Relaxed structures: SrAu4Sn

In SrAu4Sn, every Au atom was replaced by Cu, Zn, Ag or Pt. Each began in the structure of SrAu4Sn, and the atoms and the lattice relaxed within its symmetry.

SrAu4Sn (F-43m), relaxed in PBEsol (VASP):
{"group": "F-43m", "cell": {"a": 7.934}, "sites": [["Au", "16e", 0.1248, 0.1248, 0.6248], ["Sn", "4c", 0.25, 0.25, 0.25], ["Sr", "4a", 0, 0, 0]]}

SrAu4Sn (F-43m), relaxed in BEEF-vdW (VASP):
{"group": "F-43m", "cell": {"a": 8.19}, "sites": [["Au", "16e", 0.1249, 0.1249, 0.6249], ["Sn", "4c", 0.25, 0.25, 0.25], ["Sr", "4a", 0, 0, 0]]}

SrAu4Sn (F-43m), relaxed in B3LYP (VASP):
{"group": "F-43m", "cell": {"a": 8.223}, "sites": [["Au", "16e", 0.1249, 0.1249, 0.6249], ["Sn", "4c", 0.25, 0.25, 0.25], ["Sr", "4a", 0, 0, 0]]}

SrAu4Sn (F-43m), relaxed in AM05 (SIESTA):
{"group": "F-43m", "cell": {"a": 7.966}, "sites": [["Au", "16e", 0.1249, 0.1249, 0.6249], ["Sn", "4c", 0.25, 0.25, 0.25], ["Sr", "4a", 0, 0, 0]]}

SrCu4Sn (F-43m), relaxed in AM05 (SIESTA):
{"group": "F-43m", "cell": {"a": 7.279}, "sites": [["Cu", "16e", 0.1245, 0.1245, 0.6245], ["Sn", "4c", 0.25, 0.25, 0.25], ["Sr", "4a", 0, 0, 0]]}

SrZn4Sn (F-43m), unstable to distortion according to a learned potential, relaxed in r2SCAN (VASP):
{"group": "F-43m", "cell": {"a": 7.895}, "sites": [["Sn", "4c", 0.25, 0.25, 0.25], ["Sr", "4a", 0, 0, 0], ["Zn", "16e", 0.1255, 0.1255, 0.6255]]}

SrZn4Sn (F-43m), unstable to distortion according to a learned potential, relaxed in AM05 (SIESTA):
{"group": "F-43m", "cell": {"a": 7.781}, "sites": [["Sn", "4c", 0.25, 0.25, 0.25], ["Sr", "4a", 0, 0, 0], ["Zn", "16e", 0.1263, 0.1263, 0.6263]]}

SrAg4Sn (F-43m), relaxed in r2SCAN (VASP):
{"group": "F-43m", "cell": {"a": 8.019}, "sites": [["Ag", "16e", 0.125, 0.125, 0.625], ["Sn", "4c", 0.25, 0.25, 0.25], ["Sr", "4a", 0, 0, 0]]}

SrAg4Sn (F-43m), relaxed in B3LYP (VASP):
{"group": "F-43m", "cell": {"a": 8.236}, "sites": [["Ag", "16e", 0.1251, 0.1251, 0.6251], ["Sn", "4c", 0.25, 0.25, 0.25], ["Sr", "4a", 0, 0, 0]]}

SrAg4Sn (F-43m), relaxed in AM05 (SIESTA):
{"group": "F-43m", "cell": {"a": 7.945}, "sites": [["Ag", "16e", 0.125, 0.125, 0.625], ["Sn", "4c", 0.25, 0.25, 0.25], ["Sr", "4a", 0, 0, 0]]}

SrPt4Sn (F-43m), unstable to distortion according to a learned potential, relaxed in BEEF-vdW (VASP):
{"group": "F-43m", "cell": {"a": 7.818}, "sites": [["Pt", "16e", 0.1246, 0.1246, 0.6246], ["Sn", "4c", 0.25, 0.25, 0.25], ["Sr", "4a", 0, 0, 0]]}

SrPt4Sn (F-43m), unstable to distortion according to a learned potential, relaxed in r2SCAN (VASP):
{"group": "F-43m", "cell": {"a": 7.707}, "sites": [["Pt", "16e", 0.1245, 0.1245, 0.6245], ["Sn", "4c", 0.25, 0.25, 0.25], ["Sr", "4a", 0, 0, 0]]}

SrPt4Sn (F-43m), unstable to distortion according to a learned potential, relaxed in AM05 (SIESTA):
{"group": "F-43m", "cell": {"a": 7.637}, "sites": [["Pt", "16e", 0.1246, 0.1246, 0.6246], ["Sn", "4c", 0.25, 0.25, 0.25], ["Sr", "4a", 0, 0, 0]]}

SrPt4Sn (F-43m), held on the lattice of SrAu4Sn, relaxed in PBEsol (VASP):
{"group": "F-43m", "cell": {"a": 7.938}, "sites": [["Pt", "16e", 0.1244, 0.1244, 0.6244], ["Sn", "4c", 0.25, 0.25, 0.25], ["Sr", "4a", 0, 0, 0]]}

SrPt4Sn (F-43m), held on the lattice of SrAu4Sn, relaxed in r2SCAN (VASP):
{"group": "F-43m", "cell": {"a": 8.026}, "sites": [["Pt", "16e", 0.1243, 0.1243, 0.6243], ["Sn", "4c", 0.25, 0.25, 0.25], ["Sr", "4a", 0, 0, 0]]}

SrPt4Sn (F-43m), held on the lattice of SrAu4Sn, relaxed in AM05 (SIESTA):
{"group": "F-43m", "cell": {"a": 7.971}, "sites": [["Pt", "16e", 0.1244, 0.1244, 0.6244], ["Sn", "4c", 0.25, 0.25, 0.25], ["Sr", "4a", 0, 0, 0]]}
